Crystal record: C11H24Cl6In2Te2 (P-1)

This crystal was derived from C11H24Cl6Ga2Te2 (P-1) by replacing Ga by In.

The geometry is from HSE06+D3 (VASP, 520 eV cutoff) under symmetry constraints. Values from r2SCAN+D3(BJ) (our DFT code) follow a separate relaxation.

Computing times, on virtual CPUs of a shared AMD EPYC server
Method | k-points | One run
HSE06+D3 (VASP) | 3×2×2 | not given
r2SCAN+D3(BJ) (our DFT code) | 3×2×2 | 90 s on 4 CPUs
mBEEF (VASP) | 3×2×2 | not given
r2SCAN+rVV10 (VASP) | 3×2×2 | not given
LC-ωPBE (our DFT code) | 2×1×1 | 2.7 min on 4 CPUs
One run is the wall time to compute the 90-atom cell from scratch, at fixed geometry with those k-points, plus any analysis of its bands, orbitals and charges, which differs between methods. Semilocal runs correct the energies, forces and stresses of HSE06+D3 (VASP) for a coarse k-mesh, and a single run's time leaves them out.

Spin-orbit coupling is left out of the properties listed below, though the crystal holds Te. The formation energy's elemental references include diamond-cubic C. HSE06+D3 (VASP): In tests on layered crystals, this functional mostly had a layer's own lattice within 1%, but put the layers 2 to 3% too far apart. The HSE06+D3 k-mesh is coarse, which can put its gap about 0.05 eV off.

The crystal is triclinic (P-1). Its primitive cell in POSCAR format:
C11H24Cl6In2Te2
1.0
6.6812 -0.2858 0.1842
0.9065 12.5734 -0.1198
0.7402 1.2699 14.6578
H C Cl In Te
48 22 12 4 4
Direct
0.9716 0.6409 0.2332
0.0284 0.3591 0.7668
0.7177 0.6322 0.2731
0.2823 0.3678 0.7269
0.7995 0.5815 0.1678
0.2005 0.4185 0.8322
0.962 0.4212 0.4246
0.038 0.5788 0.5754
0.8173 0.54 0.4229
0.1827 0.46 0.5771
0.073 0.544 0.3846
0.927 0.456 0.6154
0.7151 0.3351 0.3249
0.2849 0.6649 0.6751
0.6435 0.4082 0.224
0.3565 0.5918 0.776
0.5705 0.4533 0.3325
0.4295 0.5467 0.6675
0.1908 0.2863 0.3718
0.8092 0.7137 0.6282
0.9823 0.2417 0.319
0.0177 0.7583 0.681
0.4262 0.1947 0.2655
0.5738 0.8053 0.7345
0.2324 0.1637 0.199
0.7676 0.8363 0.801
0.0751 0.0473 0.328
0.9249 0.9527 0.672
0.2575 0.0834 0.4003
0.7425 0.9166 0.5997
0.0013 0.9829 0.1925
0.9987 0.0171 0.8075
0.9831 0.8581 0.257
0.0169 0.1419 0.743
0.9792 0.8664 0.1368
0.0208 0.1336 0.8632
0.4971 0.7543 0.1752
0.5029 0.2457 0.8248
0.276 0.7316 0.1241
0.724 0.2684 0.8759
0.2762 0.7209 0.2443
0.7238 0.2791 0.7557
0.318 0.0298 0.0929
0.682 0.9702 0.9071
0.2949 0.9142 0.0354
0.7051 0.0858 0.9646
0.5202 0.9361 0.085
0.4798 0.0639 0.915
0.8747 0.484 0.2904
0.1253 0.516 0.7096
0.8412 0.5904 0.237
0.1588 0.4096 0.763
0.9379 0.4974 0.3857
0.0621 0.5026 0.6143
0.6925 0.4149 0.2923
0.3075 0.5851 0.7077
0.1387 0.2643 0.3077
0.8613 0.7357 0.6923
0.2679 0.1753 0.2687
0.7321 0.8247 0.7313
0.2282 0.0739 0.3296
0.7718 0.9261 0.6704
0.2718 0.8832 0.1804
0.7282 0.1168 0.8196
0.0466 0.8991 0.1939
0.9534 0.1009 0.8061
0.3346 0.7663 0.1822
0.6654 0.2337 0.8178
0.3575 0.9451 0.0943
0.6425 0.0549 0.9057
0.7442 0.4348 0.0008
0.2558 0.5652 0.9992
0.775 0.1688 0.1489
0.225 0.8312 0.8511
0.2258 0.2418 0.9857
0.7742 0.7582 0.0143
0.3135 0.8889 0.577
0.6865 0.1111 0.423
0.9147 0.7895 0.436
0.0853 0.2105 0.564
0.4234 0.6384 0.4392
0.5766 0.3616 0.5608
0.9619 0.3149 0.0781
0.0381 0.6851 0.9219
0.2654 0.8084 0.4403
0.7346 0.1916 0.5597
0.1383 0.4084 0.2195
0.8617 0.5916 0.7805
0.4247 0.944 0.2933
0.5753 0.056 0.7067

Method | Band gap (eV) | Formation energy (eV/atom) | Volume per atom (Å³) | Harmonic-mean electron mass (m_e)
HSE06+D3 | 4.62 | n/a | 13.72 | n/a
r2SCAN+D3(BJ) | 3.88 | −0.380 | 13.37 | 1.707

In HSE06+D3 the gap is nearly direct; the valence edge is mainly Te p and Cl p. LC-ωPBE typically makes a semiconductor's gap 4.5 eV too wide. The hybrid LC-ωPBE in our DFT code disagrees on the band gap, giving 9.77 eV. rVV10 in our DFT code disagrees on the harmonic-mean electron mass, giving 1.226 m_e.

At 0 K, rVV10 in our DFT code finds no imaginary vibration at the zone centre.